Relaxed structures: ScTiCu4In2

One point defect at a time was put into ScTiCu4In2: Sc vacancy; In vacancy (site 1 of 2). The perfect cell has 32 atoms. Its lattice was held, and the atoms relaxed.

ScTiCu4In2 (P4/mmm), relaxed in PBEsol:
{"group": "P4/mmm", "cell": {"a": 4.421, "c": 6.205}, "sites": [["Cu", "4i", 0, 0.5, 0.2608], ["In", "1b", 0, 0, 0.5], ["In", "1c", 0.5, 0.5, 0], ["Sc", "1a", 0, 0, 0], ["Ti", "1d", 0.5, 0.5, 0.5]]}

A neutral Sc vacancy in ScTiCu4In2 (P4/mmm), 32-atom cell, relaxed in r2SCAN:
{"group": "I4/mmm", "cell": {"a": 8.897, "c": 12.496}, "sites": [["Cu", "16n", 0, 0.2467, 0.1294], ["Cu", "16n", 0, 0.2492, 0.3688], ["In", "4d", 0, 0.5, 0.25], ["In", "4e", 0, 0, 0.2464], ["In", "8h", 0.2468, 0.2468, 0], ["Sc", "2b", 0, 0, 0.5], ["Sc", "4c", 0, 0.5, 0], ["Ti", "8f", 0.25, 0.25, 0.25]]}

A neutral Sc vacancy in ScTiCu4In2 (P4/mmm), 32-atom cell, relaxed in PBEsol:
{"group": "I4/mmm", "cell": {"a": 8.841, "c": 12.41}, "sites": [["Cu", "16n", 0, 0.2463, 0.1286], ["Cu", "16n", 0, 0.2492, 0.3694], ["In", "4d", 0, 0.5, 0.25], ["In", "4e", 0, 0, 0.2467], ["In", "8h", 0.2471, 0.2471, 0], ["Sc", "2b", 0, 0, 0.5], ["Sc", "4c", 0, 0.5, 0], ["Ti", "8f", 0.25, 0.25, 0.25]]}

A neutral In vacancy (site 1 of 2) in ScTiCu4In2 (P4/mmm), 32-atom cell, relaxed in r2SCAN:
{"group": "I4/mmm", "cell": {"a": 8.897, "c": 12.496}, "sites": [["Cu", "16n", 0, 0.2236, 0.1045], ["Cu", "16n", 0, 0.2495, 0.3806], ["In", "2b", 0, 0, 0.5], ["In", "4c", 0, 0.5, 0], ["In", "8f", 0.25, 0.25, 0.25], ["Sc", "4d", 0, 0.5, 0.25], ["Sc", "4e", 0, 0, 0.251], ["Ti", "8h", 0.2453, 0.2453, 0.5]]}

A neutral In vacancy (site 1 of 2) in ScTiCu4In2 (P4/mmm), 32-atom cell, relaxed in PBEsol:
{"group": "I4/mmm", "cell": {"a": 8.841, "c": 12.41}, "sites": [["Cu", "16n", 0, 0.2226, 0.1045], ["Cu", "16n", 0, 0.2498, 0.3799], ["In", "2b", 0, 0, 0.5], ["In", "4c", 0, 0.5, 0], ["In", "8f", 0.25, 0.25, 0.25], ["Sc", "4d", 0, 0.5, 0.25], ["Sc", "4e", 0, 0, 0.2513], ["Ti", "8h", 0.245, 0.245, 0.5]]}
